Relaxed structures: InGa3N4

In InGa3N4, one Ga atom in 12 (site 3 of 3) was replaced by Al, Si or Pb. All runs used one cell of 32 atoms, in which the atoms and the lattice relaxed.

InGa3N4 (P3m1), relaxed in PBE (Quantum ESPRESSO):
{"group": "P3m1", "cell": {"a": 3.302, "c": 10.823}, "sites": [["Ga", "1a", 0, 0, 0.5015], ["Ga", "1c", "2/3", "1/3", 0.2617], ["Ga", "1c", "2/3", "1/3", 0.7411], ["In", "1a", 0, 0, 0.0016], ["N", "1a", 0, 0, 0.2041], ["N", "1a", 0, 0, 0.6835], ["N", "1c", "2/3", "1/3", 0.4438], ["N", "1c", "2/3", "1/3", 0.9209]]}

Al substituting for Ga (site 3 of 3) in InGa3N4 (P3m1), 1 in 12, relaxed in PBE (Quantum ESPRESSO):
{"group": "P3m1", "cell": {"a": 6.592, "c": 10.801}, "sites": [["Al", "1a", 0, 0, 0.4988], ["Ga", "1b", "1/3", "2/3", 0.2589], ["Ga", "1b", "1/3", "2/3", 0.7383], ["Ga", "3d", 0, 0.5, 0.4985], ["Ga", "3d", 0.332, 0.166, 0.26], ["Ga", "3d", 0.3328, 0.1664, 0.7372], ["In", "1a", 0, 0, 0.9982], ["In", "3d", 0.5003, 0.0006, 0.9985], ["N", "1a", 0, 0, 0.3217], ["N", "1a", 0, 0, 0.7958], ["N", "1b", "1/3", "2/3", 0.0788], ["N", "1b", "1/3", "2/3", 0.5563], ["N", "3d", 0.0001, 0.5, 0.3165], ["N", "3d", 0.3257, 0.1629, 0.5544], ["N", "3d", 0.3328, 0.1664, 0.0798], ["N", "3d", 0.5003, 0.0006, 0.7953]]}

Si substituting for Ga (site 3 of 3) in InGa3N4 (P3m1), 1 in 12, relaxed in PBE (Quantum ESPRESSO):
{"group": "P3m1", "cell": {"a": 6.581, "c": 10.847}, "sites": [["Ga", "1b", "1/3", "2/3", 0.2561], ["Ga", "1b", "1/3", "2/3", 0.7393], ["Ga", "3d", 0.0062, 0.5031, 0.4971], ["Ga", "3d", 0.3296, 0.1648, 0.7385], ["Ga", "3d", 0.3354, 0.1677, 0.2605], ["In", "1a", 0, 0, 0.9992], ["In", "3d", 0.501, 0.0019, 0.9974], ["N", "1a", 0, 0, 0.3324], ["N", "1a", 0, 0, 0.7971], ["N", "1b", "1/3", "2/3", 0.0784], ["N", "1b", "1/3", "2/3", 0.5567], ["N", "3d", 0.0007, 0.5003, 0.3178], ["N", "3d", 0.3057, 0.1529, 0.551], ["N", "3d", 0.3322, 0.1661, 0.0831], ["N", "3d", 0.501, 0.002, 0.7915], ["Si", "1a", 0, 0, 0.4972]]}

Pb substituting for Ga (site 3 of 3) in InGa3N4 (P3m1), 1 in 12, relaxed in PBE (Quantum ESPRESSO):
{"group": "P3m1", "cell": {"a": 6.687, "c": 10.949}, "sites": [["Ga", "1b", "1/3", "2/3", 0.2592], ["Ga", "1b", "1/3", "2/3", 0.7389], ["Ga", "3d", 0.3385, 0.1693, 0.2526], ["Ga", "3d", 0.339, 0.1695, 0.7444], ["Ga", "3d", 0.5006, 0.0013, 0.4983], ["In", "1a", 0, 0, 0.9996], ["In", "3d", 0.0031, 0.5016, 0.9986], ["N", "1a", 0, 0, 0.2944], ["N", "1a", 0, 0, 0.795], ["N", "1b", "1/3", "2/3", 0.0813], ["N", "1b", "1/3", "2/3", 0.5557], ["N", "3d", 0.0031, 0.5015, 0.7985], ["N", "3d", 0.3361, 0.168, 0.0752], ["N", "3d", 0.3652, 0.1826, 0.5642], ["N", "3d", 0.5005, 0.001, 0.3163], ["Pb", "1a", 0, 0, 0.4992]]}
